Relaxed structures: Pt2S2SeTe

In Pt2S2SeTe, a fraction x of the Pt atoms was replaced by Sn. Every composition used one cell of 12 atoms with 4 of these sites, and the atoms and the lattice relaxed.

Pt2S2SeTe (Pm), relaxed in r2SCAN+rVV10:
{"group": "Pm", "cell": {"a": 5.077, "b": 3.728, "c": 6.466, "beta": 90.02}, "sites": [["Pt", "1a", 0.9888, 0, 0.3366], ["Pt", "1b", 0.9869, 0.5, 0.8296], ["S", "1a", 0.7414, 0, 0.6674], ["S", "1b", 0.7664, 0.5, 0.1664], ["Se", "1b", 0.2386, 0.5, 0.5016], ["Te", "1a", 0.2778, 0, 0.9985]]}

SnPt3S4Se2Te2 (Cm), relaxed in rVV10:
{"group": "Cm", "cell": {"a": 10.706, "b": 7.704, "c": 8.488, "beta": 128.64}, "sites": [["Pt", "2a", 0.1737, 0.5, 0.3353], ["Pt", "4b", 0.4206, 0.2498, 0.8307], ["S", "2a", 0.4596, 0.5, 0.6697], ["S", "2a", 0.4683, 0, 0.682], ["S", "4b", 0.1996, 0.2675, 0.1531], ["Se", "4b", 0.1312, 0.2668, 0.5113], ["Sn", "2a", 0.1824, 0, 0.3415], ["Te", "2a", 0.3501, 0.5, 0.9822], ["Te", "2a", 0.3631, 0, 0.9989]]}

SnPtS2SeTe (P1), relaxed in rVV10:
12
Lattice="-3.814 -5.7087 0.0249 -3.8692 5.744 -0.0125 -3.8307 0.0246 -6.6556" pbc="T T T"
Te -7.547 -4.028 -6.549
Sn -5.736 -0.16 -5.495
Pt -9.601 0.009 -5.519
S -7.816 -1.423 -4.473
S -3.728 -1.407 -4.384
Se -5.851 -4.337 -3.374
Se -5.62 1.459 -3.278
Sn -7.671 -0.046 -2.238
Pt -3.831 -0.029 -2.229
S -2.066 -1.42 -1.219
S -5.635 -1.283 -1.017
Te -3.925 1.571 -0.045

Sn3PtS4Se2Te2 (Cm), relaxed in rVV10:
{"group": "Cm", "cell": {"a": 11.784, "b": 7.768, "c": 8.909, "beta": 131.05}, "sites": [["Pt", "2a", 0.3311, 0, 0.1681], ["S", "2a", 0.0315, 0.5, 0.8286], ["S", "2a", 0.0603, 0, 0.8609], ["S", "4b", 0.289, 0.2335, 0.3262], ["Se", "2a", 0.1123, 0.5, 0.477], ["Se", "2a", 0.1267, 0, 0.4962], ["Sn", "2a", 0.3226, 0.5, 0.1723], ["Sn", "4b", 0.0733, 0.2499, 0.6609], ["Te", "4b", 0.3955, 0.2378, 0.0113]]}

Sn2S2SeTe (Pm), relaxed in rVV10:
{"group": "Pm", "cell": {"a": 6.102, "b": 3.892, "c": 6.79, "beta": 90.08}, "sites": [["S", "1a", 0.7408, 0, 0.6613], ["S", "1b", 0.747, 0.5, 0.1701], ["Se", "1b", 0.2508, 0.5, 0.5064], ["Sn", "1a", 0.9925, 0, 0.3359], ["Sn", "1b", 0.9775, 0.5, 0.8287], ["Te", "1a", 0.2914, 0, 0.9977]]}

Sn2S2SeTe (Pm), relaxed in r2SCAN+rVV10:
{"group": "Pm", "cell": {"a": 6.24, "b": 3.828, "c": 6.604, "beta": 90.13}, "sites": [["S", "1a", 0.7545, 0, 0.6632], ["S", "1b", 0.7581, 0.5, 0.1683], ["Se", "1b", 0.2378, 0.5, 0.5039], ["Sn", "1a", 0.99, 0, 0.336], ["Sn", "1b", 0.9828, 0.5, 0.8309], ["Te", "1a", 0.2767, 0, 0.9977]]}
